Relaxed structures: CuNbO3

In CuNbO3 at 6 GPa, every Nb atom was replaced by Ta or Bi. Each began in the structure of CuNbO3, and the atoms and the lattice relaxed at 6 GPa within its symmetry.

CuTaO3 (R-3c), at 6 GPa, relaxed in PBEsol (VASP) (doubtful):
{"group": "R-3c", "cell": {"a": 5.137, "c": 14.033}, "sites": [["Cu", "6a", 0, 0, 0.25], ["O", "18e", 0, 0.3801, 0.25], ["Ta", "6b", 0, 0, 0]]}

CuBiO3 (R-3c), at 6 GPa, relaxed in PBEsol (VASP):
{"group": "R-3c", "cell": {"a": 5.49, "c": 14.262}, "sites": [["Bi", "6b", 0, 0, 0], ["Cu", "6a", 0, 0, 0.25], ["O", "18e", 0, 0.3414, 0.75]]}
